Relaxed structures: AsPTe3

In AsPTe3, every P atom was replaced by Sb or Bi. Each began in the structure of AsPTe3, and the atoms and the lattice relaxed within its symmetry.

AsPTe3 (C2/m), relaxed in r2SCAN+D3(BJ) (our DFT code):
{"group": "C2/m", "cell": {"a": 19.926, "b": 3.967, "c": 6.899, "beta": 96.67}, "sites": [["As", "4i", 0.0912, 0.5, 0.1984], ["P", "4i", 0.0904, 0, 0.6942], ["Te", "2a", 0, 0, 0], ["Te", "2d", 0, 0.5, 0.5], ["Te", "4i", 0.1691, 0.5, 0.8776], ["Te", "4i", 0.1704, 0, 0.4041]]}

AsPTe3 (C2/m), relaxed in optB86b-vdW (VASP):
{"group": "C2/m", "cell": {"a": 19.535, "b": 4.006, "c": 6.96, "beta": 96.84}, "sites": [["As", "4i", 0.0936, 0.5, 0.1991], ["P", "4i", 0.0925, 0, 0.6957], ["Te", "2a", 0, 0, 0], ["Te", "2d", 0, 0.5, 0.5], ["Te", "4i", 0.1742, 0.5, 0.8793], ["Te", "4i", 0.1752, 0, 0.4057]]}

AsPTe3 (C2/m), relaxed in BEEF-vdW (VASP):
{"group": "C2/m", "cell": {"a": 20.482, "b": 4.037, "c": 7.02, "beta": 96.81}, "sites": [["As", "4i", 0.0905, 0.5, 0.199], ["P", "4i", 0.0903, 0, 0.694], ["Te", "2a", 0, 0, 0], ["Te", "2d", 0, 0.5, 0.5], ["Te", "4i", 0.1672, 0.5, 0.8766], ["Te", "4i", 0.1685, 0, 0.407]]}

AsPTe3 (C2/m), relaxed in r2SCAN+D4+SOC (our DFT code):
{"group": "C2/m", "cell": {"a": 20.086, "b": 3.977, "c": 6.915, "beta": 96.65}, "sites": [["As", "4i", 0.0907, 0.5, 0.1985], ["P", "4i", 0.09, 0, 0.6943], ["Te", "2a", 0, 0, 0], ["Te", "2d", 0, 0.5, 0.5], ["Te", "4i", 0.168, 0.5, 0.8776], ["Te", "4i", 0.1694, 0, 0.404]]}

AsPTe3 (C2/m), relaxed in HSE06+D3(BJ) (our DFT code):
{"group": "C2/m", "cell": {"a": 18.955, "b": 3.907, "c": 6.789, "beta": 96.81}, "sites": [["As", "4i", 0.0941, 0.5, 0.1995], ["P", "4i", 0.0934, 0, 0.6958], ["Te", "2a", 0, 0, 0], ["Te", "2d", 0, 0.5, 0.5], ["Te", "4i", 0.1755, 0.5, 0.8792], ["Te", "4i", 0.1763, 0, 0.406]]}

AsPTe3 (C2/m), relaxed in LDA (CP2K):
{"group": "C2/m", "cell": {"a": 19.267, "b": 3.966, "c": 6.893, "beta": 96.87}, "sites": [["As", "4i", 0.0931, 0.5, 0.1989], ["P", "4i", 0.0923, 0, 0.6956], ["Te", "2a", 0, 0, 0], ["Te", "2d", 0, 0.5, 0.5], ["Te", "4i", 0.1742, 0.5, 0.8806], ["Te", "4i", 0.1752, 0, 0.4042]]}

SbAsTe3 (C2/m), relaxed in rVV10 (our DFT code):
{"group": "C2/m", "cell": {"a": 20.267, "b": 4.282, "c": 7.439, "beta": 96.89}, "sites": [["As", "4i", 0.0986, 0.5, 0.1956], ["Sb", "4i", 0.0966, 0, 0.6996], ["Te", "2a", 0, 0, 0], ["Te", "2d", 0, 0.5, 0.5], ["Te", "4i", 0.1787, 0, 0.3759], ["Te", "4i", 0.1806, 0.5, 0.9097]]}

SbAsTe3 (C2/m), relaxed in optB86b-vdW (VASP):
{"group": "C2/m", "cell": {"a": 20.058, "b": 4.199, "c": 7.3, "beta": 96.74}, "sites": [["As", "4i", 0.0964, 0.5, 0.1951], ["Sb", "4i", 0.0966, 0, 0.6993], ["Te", "2a", 0, 0, 0], ["Te", "2d", 0, 0.5, 0.5], ["Te", "4i", 0.1781, 0, 0.3737], ["Te", "4i", 0.1809, 0.5, 0.9107]]}

SbAsTe3 (C2/m), relaxed in BEEF-vdW (VASP):
{"group": "C2/m", "cell": {"a": 21.051, "b": 4.247, "c": 7.389, "beta": 96.71}, "sites": [["As", "4i", 0.0945, 0.5, 0.1936], ["Sb", "4i", 0.0931, 0, 0.6994], ["Te", "2a", 0, 0, 0], ["Te", "2d", 0, 0.5, 0.5], ["Te", "4i", 0.171, 0, 0.3716], ["Te", "4i", 0.1739, 0.5, 0.9112]]}

SbAsTe3 (C2/m), relaxed in r2SCAN+D4+SOC (our DFT code):
{"group": "C2/m", "cell": {"a": 20.625, "b": 4.173, "c": 7.26, "beta": 96.58}, "sites": [["As", "4i", 0.0941, 0.5, 0.1935], ["Sb", "4i", 0.0936, 0, 0.699], ["Te", "2a", 0, 0, 0], ["Te", "2d", 0, 0.5, 0.5], ["Te", "4i", 0.1717, 0, 0.3708], ["Te", "4i", 0.175, 0.5, 0.9104]]}

SbAsTe3 (C2/m), relaxed in HSE06+D3(BJ) (our DFT code):
{"group": "C2/m", "cell": {"a": 19.532, "b": 4.097, "c": 7.124, "beta": 96.67}, "sites": [["As", "4i", 0.0975, 0.5, 0.1947], ["Sb", "4i", 0.0968, 0, 0.6992], ["Te", "2a", 0, 0, 0], ["Te", "2d", 0, 0.5, 0.5], ["Te", "4i", 0.1795, 0, 0.3737], ["Te", "4i", 0.182, 0.5, 0.9102]]}

SbAsTe3 (C2/m), relaxed in LDA (CP2K):
{"group": "C2/m", "cell": {"a": 19.715, "b": 4.158, "c": 7.223, "beta": 96.76}, "sites": [["As", "4i", 0.0955, 0.5, 0.1952], ["Sb", "4i", 0.0972, 0, 0.6991], ["Te", "2a", 0, 0, 0], ["Te", "2d", 0, 0.5, 0.5], ["Te", "4i", 0.1782, 0, 0.3727], ["Te", "4i", 0.1814, 0.5, 0.9111]]}

BiAsTe3 (C2/m), relaxed in r2SCAN+D3(BJ) (our DFT code):
{"group": "C2/m", "cell": {"a": 20.653, "b": 4.219, "c": 7.394, "beta": 96.47}, "sites": [["As", "4i", 0.0951, 0.5, 0.1901], ["Bi", "4i", 0.0956, 0, 0.6989], ["Te", "2a", 0, 0, 0], ["Te", "2d", 0, 0.5, 0.5], ["Te", "4i", 0.1722, 0, 0.3613], ["Te", "4i", 0.1765, 0.5, 0.9197]]}

BiAsTe3 (C2/m), relaxed in rVV10 (our DFT code):
{"group": "C2/m", "cell": {"a": 20.446, "b": 4.334, "c": 7.558, "beta": 96.82}, "sites": [["As", "4i", 0.099, 0.5, 0.1931], ["Bi", "4i", 0.0979, 0, 0.6992], ["Te", "2a", 0, 0, 0], ["Te", "2d", 0, 0.5, 0.5], ["Te", "4i", 0.1784, 0, 0.3673], ["Te", "4i", 0.1809, 0.5, 0.9179]]}

BiAsTe3 (C2/m), relaxed in r2SCAN+D4+SOC (our DFT code):
{"group": "C2/m", "cell": {"a": 20.731, "b": 4.231, "c": 7.423, "beta": 96.46}, "sites": [["As", "4i", 0.0948, 0.5, 0.1903], ["Bi", "4i", 0.0958, 0, 0.6995], ["Te", "2a", 0, 0, 0], ["Te", "2d", 0, 0.5, 0.5], ["Te", "4i", 0.1717, 0, 0.3592], ["Te", "4i", 0.1768, 0.5, 0.9223]]}

BiAsTe3 (C2/m), relaxed in HSE06+D3(BJ) (our DFT code):
{"group": "C2/m", "cell": {"a": 19.771, "b": 4.149, "c": 7.275, "beta": 96.43}, "sites": [["As", "4i", 0.0974, 0.5, 0.1915], ["Bi", "4i", 0.0981, 0, 0.6988], ["Te", "2a", 0, 0, 0], ["Te", "2d", 0, 0.5, 0.5], ["Te", "4i", 0.1783, 0, 0.3623], ["Te", "4i", 0.1817, 0.5, 0.9197]]}

BiAsTe3 (C2/m), relaxed in LDA (CP2K):
{"group": "C2/m", "cell": {"a": 19.915, "b": 4.204, "c": 7.347, "beta": 96.52}, "sites": [["As", "4i", 0.095, 0.5, 0.1927], ["Bi", "4i", 0.0987, 0, 0.6989], ["Te", "2a", 0, 0, 0], ["Te", "2d", 0, 0.5, 0.5], ["Te", "4i", 0.1769, 0, 0.3623], ["Te", "4i", 0.1813, 0.5, 0.92]]}
